Relaxed structures: Nb2AsP

Films of Nb2AsP with (100) faces were cut to different thicknesses. Each has the bulk's composition, and bare surfaces. Indices refer to the conventional cell of the ordered crystal (Imm2). On the tetragonal axes of the simpler crystal in which P and As aren't told apart, (100) is of the type {100}. The in-plane lattice was held at the bulk's, and all atoms relaxed.

The (100) surface of Nb2AsP (Imm2), 5.1 Å film, relaxed in PBE (GPAW):
12
Lattice="11.59 0 0 0 3.4301 0 0 0 16.3835" pbc="T T F"
As 1.826 0 6.357
Nb 11.414 1.715 6.55
Nb 9.087 0 6.559
P 4.703 1.715 6.625
Nb 5.668 0 8.192
P 10.808 0 8.192
Nb 2.793 1.715 8.192
As 7.851 1.715 8.192
Nb 9.087 0 9.824
P 4.703 1.715 9.759
Nb 11.414 1.715 9.834
As 1.826 0 10.026

The (100) surface of Nb2AsP (Imm2), 6.8 Å film, relaxed in PBE (GPAW):
16
Lattice="11.59 0 0 0 3.4301 0 0 0 18.0753" pbc="T T F"
As 1.743 0 6.372
P 4.724 1.715 6.408
Nb 9.114 0 6.669
Nb 11.395 1.715 6.801
Nb 5.746 0 7.954
Nb 2.897 1.715 8.025
As 7.833 1.715 8.141
P 10.668 0 8.477
P 4.873 1.715 9.598
As 2.038 0 9.935
Nb 8.692 0 10.05
Nb 11.541 1.715 10.121
Nb 5.6 0 11.274
Nb 3.319 1.715 11.406
P 10.519 0 11.667
As 7.538 1.715 11.703

The (100) surface of Nb2AsP (Imm2), 8.5 Å film, relaxed in PBE (GPAW):
20
Lattice="11.59 0 0 0 3.4301 0 0 0 19.767" pbc="T T F"
As 1.775 0 6.381
Nb 9.081 0 6.546
P 4.809 1.715 6.58
Nb 11.396 1.715 6.613
Nb 2.908 1.715 8.085
As 7.779 1.715 8.089
Nb 5.693 0 8.203
P 10.675 0 8.294
As 1.995 0 9.884
Nb 8.727 0 9.884
Nb 0.007 1.715 9.884
P 4.747 1.715 9.884
P 10.675 0 11.473
Nb 5.693 0 11.564
Nb 2.908 1.715 11.682
As 7.779 1.715 11.678
Nb 9.081 0 13.221
P 4.809 1.715 13.187
Nb 11.396 1.715 13.154
As 1.775 0 13.386

The (100) surface of Nb2AsP (Imm2), 10.2 Å film, relaxed in PBE (GPAW):
24
Lattice="11.59 0 0 0 3.4301 0 0 0 21.4588" pbc="T T F"
As 1.781 0 6.35
P 4.774 1.715 6.521
Nb 9.111 0 6.601
Nb 11.408 1.715 6.695
Nb 5.7 0 8.106
Nb 2.889 1.715 8.051
As 7.794 1.715 8.096
P 10.705 0 8.368
P 4.78 1.715 9.795
As 1.959 0 9.856
Nb 8.73 0 9.903
Nb 11.547 1.715 10.023
Nb 5.752 0 11.436
Nb 2.935 1.715 11.556
As 7.754 1.715 11.603
P 10.575 0 11.664
P 4.91 1.715 13.09
As 1.999 0 13.362
Nb 8.684 0 13.408
Nb 11.495 1.715 13.353
Nb 5.613 0 14.764
P 10.569 0 14.938
Nb 3.316 1.715 14.858
As 7.576 1.715 15.109
